Relaxed structures: Sc2Nb2CN3

Biaxial strain was applied to Sc2Nb2CN3 in the (0001) plane. Positive strain is tensile. Indices refer to the conventional cell of the ordered crystal (R-3m). The atoms and the rest of the lattice relaxed, so that the only stress is the imposed one.

Sc2Nb2CN3 (R-3m), -1% biaxial strain in the (0001) plane, relaxed in PBEsol (Quantum ESPRESSO):
{"group": "R-3m", "cell": {"a": 3.121, "c": 31.036}, "sites": [["C", "3a", 0, 0, 0], ["N", "3b", 0, 0, 0.5], ["N", "6c", 0, 0, 0.2453], ["Nb", "6c", 0, 0, 0.128], ["Sc", "6c", 0, 0, 0.3753]]}

Sc2Nb2CN3 (R-3m), -2% biaxial strain in the (0001) plane, relaxed in PBEsol (Quantum ESPRESSO):
{"group": "R-3m", "cell": {"a": 3.089, "c": 31.253}, "sites": [["C", "3a", 0, 0, 0], ["N", "3b", 0, 0, 0.5], ["N", "6c", 0, 0, 0.2456], ["Nb", "6c", 0, 0, 0.1278], ["Sc", "6c", 0, 0, 0.3753]]}

Sc2Nb2CN3 (R-3m), -3% biaxial strain in the (0001) plane, relaxed in PBEsol (Quantum ESPRESSO):
{"group": "R-3m", "cell": {"a": 3.058, "c": 31.49}, "sites": [["C", "3a", 0, 0, 0], ["N", "3b", 0, 0, 0.5], ["N", "6c", 0, 0, 0.2459], ["Nb", "6c", 0, 0, 0.1276], ["Sc", "6c", 0, 0, 0.3754]]}

Sc2Nb2CN3 (R-3m), -3% biaxial strain in the (0001) plane, other dimensions held, relaxed in PBEsol (Quantum ESPRESSO):
{"group": "R-3m", "cell": {"a": 3.058, "c": 30.837}, "sites": [["C", "3a", 0, 0, 0], ["N", "3b", 0, 0, 0.5], ["N", "6c", 0, 0, 0.2462], ["Nb", "6c", 0, 0, 0.1275], ["Sc", "6c", 0, 0, 0.3754]]}
